Relaxed structures: SrIr5Zn7

One point defect at a time was put into SrIr5Zn7: Zn vacancy (next to 4 Ir, 1 Sr and 5 Zn); Ir-on-Zn antisite (next to 4 Ir and 6 Zn); Ir vacancy (next to 4 Ir and 6 Zn). The perfect cell has 26 atoms. Its lattice was held, and the atoms relaxed.

A neutral Zn vacancy (next to 4 Ir, 1 Sr and 5 Zn) in SrIr5Zn7 (C2), 26-atom cell, relaxed in r2SCAN:
25
Lattice="-2.7453 4.4102 4.2726 -2.7453 4.4102 -4.2726 -8.2359 -4.4102 -4.2726" pbc="T T T"
Ir -6.897 2.141 -6.395
Zn -8.3 -1.406 -4.251
Zn -10.981 2.435 -4.318
Zn -5.488 2.497 -4.3
Zn -8.301 1.441 -4.244
Sr -2.745 4.41 -3.849
Zn -5.491 0 -2.925
Zn -11.062 4.429 -2.214
Zn -5.41 4.392 -2.214
Ir -6.814 -2.104 -2.145
Ir -8.264 0.05 -2.108
Ir -12.289 2.141 -2.127
Ir -4.167 2.104 -2.145
Ir -9.656 2.301 -2.103
Ir -6.83 2.269 -2.122
Ir -6.816 6.52 -2.103
Zn -8.236 4.41 -1.429
Sr -5.491 0 -0.03
Zn -8.238 1.913 -0.027
Zn -2.746 1.975 -0.045
Zn -5.425 2.969 0.028
Zn -5.427 5.816 0.022
Zn -2.745 4.41 1.651
Ir -1.438 2.27 2.146
Ir -5.462 4.361 2.164

A neutral Zn vacancy (next to 4 Ir, 1 Sr and 5 Zn) in SrIr5Zn7 (C2), 26-atom cell, relaxed in PBEsol:
25
Lattice="-2.723 4.3916 4.2609 -2.723 4.3916 -4.2609 -8.1688 -4.3916 -4.2609" pbc="T T T"
Ir -6.838 2.134 -6.375
Zn -10.892 2.446 -4.298
Zn -5.443 2.504 -4.282
Zn -8.219 -1.393 -4.243
Zn -8.219 1.426 -4.233
Sr -2.723 4.392 -3.87
Zn -5.446 0 -2.929
Zn -10.978 4.408 -2.219
Zn -5.359 4.376 -2.219
Ir -6.763 -2.103 -2.135
Ir -8.192 0.046 -2.083
Ir -2.7 -0.046 -2.083
Ir -12.197 2.137 -2.122
Ir -4.128 2.103 -2.135
Ir -9.572 2.285 -2.101
Ir -6.777 2.258 -2.114
Ir -6.766 6.498 -2.101
Zn -8.169 4.392 -1.403
Sr -5.446 0 -0.028
Zn -8.172 1.887 -0.021
Zn -2.723 1.946 -0.038
Zn -5.396 2.965 0.028
Zn -5.395 5.785 0.018
Zn -2.723 4.392 1.626
Ir -1.417 2.255 2.139

A neutral Ir-on-Zn antisite (next to 4 Ir and 6 Zn) in SrIr5Zn7 (C2), 26-atom cell, relaxed in r2SCAN:
26
Lattice="-2.7453 4.4102 4.2726 -2.7453 4.4102 -4.2726 -8.2359 -4.4102 -4.2726" pbc="T T T"
Ir -9.59 -2.165 -6.373
Ir -9.59 2.161 -6.364
Ir -6.882 2.165 -6.373
Zn -10.972 2.458 -4.255
Zn -5.5 2.601 -4.252
Sr -2.758 4.39 -4.257
Zn -8.223 -1.411 -4.229
Zn -8.248 1.411 -4.229
Zn -10.964 0.005 -2.911
Zn -5.508 -0.005 -2.911
Zn -10.981 4.41 -2.261
Ir -5.491 4.41 -2.217
Ir -8.236 0 -2.062
Ir -9.627 2.25 -2.092
Ir -6.852 2.191 -2.103
Ir -4.126 2.192 -2.118
Ir -6.855 6.628 -2.118
Ir -4.129 6.63 -2.103
Ir -2.745 0 -2.018
Zn -8.151 4.431 -1.332
Zn -2.83 4.39 -1.332
Sr -5.478 0.02 0.016
Zn -2.736 1.809 0.021
Zn -8.245 1.952 0.018
Zn -5.505 3.064 0.031
Zn -5.477 5.756 0.031

A neutral Ir-on-Zn antisite (next to 4 Ir and 6 Zn) in SrIr5Zn7 (C2), 26-atom cell, relaxed in PBEsol:
26
Lattice="-2.723 4.3916 4.2609 -2.723 4.3916 -4.2609 -8.1688 -4.3916 -4.2609" pbc="T T T"
Ir -9.513 -2.159 -6.357
Ir -6.824 2.159 -6.357
Ir -9.513 2.155 -6.347
Zn -8.158 -1.395 -4.219
Zn -8.18 1.395 -4.219
Zn -10.884 2.476 -4.242
Zn -5.454 2.595 -4.241
Sr -2.74 4.374 -4.246
Zn -10.876 0.006 -2.908
Zn -5.461 -0.006 -2.908
Zn -10.892 4.392 -2.265
Ir -5.446 4.392 -2.224
Ir -9.547 2.236 -2.087
Ir -6.798 2.185 -2.098
Ir -4.091 2.185 -2.113
Ir -6.8 6.598 -2.113
Ir -4.094 6.599 -2.098
Ir -8.169 0 -2.033
Ir -2.723 0 -2
Zn -8.092 4.409 -1.322
Zn -2.799 4.374 -1.322
Sr -5.428 0.018 0.015
Zn -2.715 1.797 0.02
Zn -8.177 1.916 0.019
Zn -5.457 3.054 0.03
Zn -5.435 5.729 0.03

A neutral Ir vacancy (next to 4 Ir and 6 Zn) in SrIr5Zn7 (C2), 26-atom cell, relaxed in r2SCAN:
25
Lattice="-2.7453 4.4102 4.2726 -2.7453 4.4102 -4.2726 -8.2359 -4.4102 -4.2726" pbc="T T T"
Ir -9.634 2.119 -6.399
Ir -6.924 2.22 -6.361
Zn -10.97 2.285 -4.261
Zn -5.494 2.503 -4.261
Sr -13.652 4.375 -4.3
Zn -8.239 -1.471 -4.167
Zn -8.233 1.471 -4.167
Zn -10.861 -0.041 -2.899
Zn -5.61 0.041 -2.899
Zn -5.491 4.41 -2.253
Zn -10.981 4.41 -2.191
Ir -12.294 2.19 -2.089
Ir -4.165 2.202 -2.086
Ir -9.583 2.291 -2.126
Ir -6.893 2.303 -2.12
Ir -4.089 6.518 -2.12
Ir -6.817 6.618 -2.086
Ir -2.745 0 -2.041
Zn -2.735 4.317 -1.387
Zn -8.247 4.504 -1.387
Sr -5.565 0.035 -0.028
Zn -2.742 1.907 0.012
Zn -8.247 2.125 0.011
Zn -5.491 3.004 0.063
Zn -5.49 5.816 0.063

A neutral Ir vacancy (next to 4 Ir and 6 Zn) in SrIr5Zn7 (C2), 26-atom cell, relaxed in PBEsol:
25
Lattice="-2.723 4.3916 4.2609 -2.723 4.3916 -4.2609 -8.1688 -4.3916 -4.2609" pbc="T T T"
Ir -9.557 2.118 -6.382
Ir -6.865 2.21 -6.345
Sr -13.558 4.364 -4.283
Zn -8.17 -1.438 -4.161
Zn -8.168 1.438 -4.161
Zn -10.882 2.306 -4.249
Zn -5.449 2.502 -4.248
Zn -10.782 -0.034 -2.895
Zn -5.555 0.034 -2.895
Zn -5.446 4.392 -2.257
Zn -10.892 4.392 -2.206
Ir -12.196 2.181 -2.084
Ir -4.13 2.19 -2.081
Ir -9.504 2.274 -2.121
Ir -6.838 2.282 -2.114
Ir -4.054 6.501 -2.114
Ir -6.762 6.594 -2.081
Ir -2.723 0 -2.02
Zn -2.716 4.307 -1.367
Zn -8.176 4.477 -1.367
Sr -5.503 0.028 -0.022
Zn -2.72 1.89 0.013
Zn -8.178 2.085 0.012
Zn -5.448 2.999 0.058
Zn -5.443 5.784 0.058
